Relaxed structures: MnCo2Pd

Hydrostatic pressure was applied to MnCo2Pd. The atoms and the lattice relaxed at each pressure.

MnCo2Pd (P4mm), spin-polarized, relaxed in r2SCAN (our DFT code):
{"group": "P4mm", "cell": {"a": 2.792, "c": 6.58}, "sites": [["Co", "1a", 0, 0, 0.5303], ["Co", "1b", 0.5, 0.5, 0.7278], ["Mn", "1a", 0, 0, 0.9797], ["Pd", "1b", 0.5, 0.5, 0.2623]]}

MnCo2Pd (P4mm), spin-polarized, relaxed in r2SCAN+rVV10 (our DFT code):
{"group": "P4mm", "cell": {"a": 2.772, "c": 6.591}, "sites": [["Co", "1a", 0, 0, 0.5298], ["Co", "1b", 0.5, 0.5, 0.7285], ["Mn", "1a", 0, 0, 0.9795], ["Pd", "1b", 0.5, 0.5, 0.2622]]}

MnCo2Pd (P4mm), at 3 GPa, spin-polarized, relaxed in r2SCAN (our DFT code):
{"group": "P4mm", "cell": {"a": 2.765, "c": 6.589}, "sites": [["Co", "1a", 0, 0, 0.5298], ["Co", "1b", 0.5, 0.5, 0.7289], ["Mn", "1a", 0, 0, 0.9793], ["Pd", "1b", 0.5, 0.5, 0.2619]]}

MnCo2Pd (P4mm), at 3 GPa, spin-polarized, relaxed in PBEsol (our DFT code):
{"group": "P4mm", "cell": {"a": 2.683, "c": 6.708}, "sites": [["Co", "1a", 0, 0, 0.5273], ["Co", "1b", 0.5, 0.5, 0.7365], ["Mn", "1a", 0, 0, 0.9786], ["Pd", "1b", 0.5, 0.5, 0.2576]]}

MnCo2Pd (P4mm), at 3 GPa, spin-polarized, relaxed in AM05 (VASP):
{"group": "P4mm", "cell": {"a": 2.682, "c": 6.688}, "sites": [["Co", "1a", 0, 0, 0.5273], ["Co", "1b", 0.5, 0.5, 0.7361], ["Mn", "1a", 0, 0, 0.9785], ["Pd", "1b", 0.5, 0.5, 0.2581]]}

MnCo2Pd (P4mm), at 3 GPa, spin-polarized, relaxed in r2SCAN+rVV10 (our DFT code):
{"group": "P4mm", "cell": {"a": 2.747, "c": 6.596}, "sites": [["Co", "1a", 0, 0, 0.5293], ["Co", "1b", 0.5, 0.5, 0.7296], ["Mn", "1a", 0, 0, 0.9793], ["Pd", "1b", 0.5, 0.5, 0.2618]]}

MnCo2Pd (P4mm), at 6 GPa, spin-polarized, relaxed in r2SCAN (our DFT code):
{"group": "P4mm", "cell": {"a": 2.742, "c": 6.587}, "sites": [["Co", "1a", 0, 0, 0.5294], ["Co", "1b", 0.5, 0.5, 0.73], ["Mn", "1a", 0, 0, 0.9792], ["Pd", "1b", 0.5, 0.5, 0.2615]]}

MnCo2Pd (P4mm), at 6 GPa, spin-polarized, relaxed in PBEsol (our DFT code):
{"group": "P4mm", "cell": {"a": 2.668, "c": 6.689}, "sites": [["Co", "1a", 0, 0, 0.5269], ["Co", "1b", 0.5, 0.5, 0.7371], ["Mn", "1a", 0, 0, 0.9787], ["Pd", "1b", 0.5, 0.5, 0.2573]]}

MnCo2Pd (P4mm), at 6 GPa, spin-polarized, relaxed in AM05 (VASP):
{"group": "P4mm", "cell": {"a": 2.667, "c": 6.668}, "sites": [["Co", "1a", 0, 0, 0.527], ["Co", "1b", 0.5, 0.5, 0.7367], ["Mn", "1a", 0, 0, 0.9785], ["Pd", "1b", 0.5, 0.5, 0.2578]]}

MnCo2Pd (P4mm), at 6 GPa, spin-polarized, relaxed in r2SCAN+rVV10 (our DFT code):
{"group": "P4mm", "cell": {"a": 2.726, "c": 6.59}, "sites": [["Co", "1a", 0, 0, 0.529], ["Co", "1b", 0.5, 0.5, 0.7306], ["Mn", "1a", 0, 0, 0.9791], ["Pd", "1b", 0.5, 0.5, 0.2613]]}

MnCo2Pd (P4mm), at 9 GPa, spin-polarized, relaxed in r2SCAN (our DFT code):
{"group": "P4mm", "cell": {"a": 2.72, "c": 6.591}, "sites": [["Co", "1a", 0, 0, 0.529], ["Co", "1b", 0.5, 0.5, 0.731], ["Mn", "1a", 0, 0, 0.9789], ["Pd", "1b", 0.5, 0.5, 0.2611]]}

MnCo2Pd (P4mm), at 9 GPa, spin-polarized, relaxed in PBEsol (our DFT code):
{"group": "P4mm", "cell": {"a": 2.651, "c": 6.676}, "sites": [["Co", "1a", 0, 0, 0.5264], ["Co", "1b", 0.5, 0.5, 0.7379], ["Mn", "1a", 0, 0, 0.9788], ["Pd", "1b", 0.5, 0.5, 0.2569]]}

MnCo2Pd (P4mm), at 9 GPa, spin-polarized, relaxed in AM05 (VASP):
{"group": "P4mm", "cell": {"a": 2.65, "c": 6.656}, "sites": [["Co", "1a", 0, 0, 0.5265], ["Co", "1b", 0.5, 0.5, 0.7374], ["Mn", "1a", 0, 0, 0.9786], ["Pd", "1b", 0.5, 0.5, 0.2575]]}

MnCo2Pd (P4mm), at 9 GPa, spin-polarized, relaxed in r2SCAN+rVV10 (our DFT code):
{"group": "P4mm", "cell": {"a": 2.706, "c": 6.584}, "sites": [["Co", "1a", 0, 0, 0.5287], ["Co", "1b", 0.5, 0.5, 0.7315], ["Mn", "1a", 0, 0, 0.979], ["Pd", "1b", 0.5, 0.5, 0.2609]]}
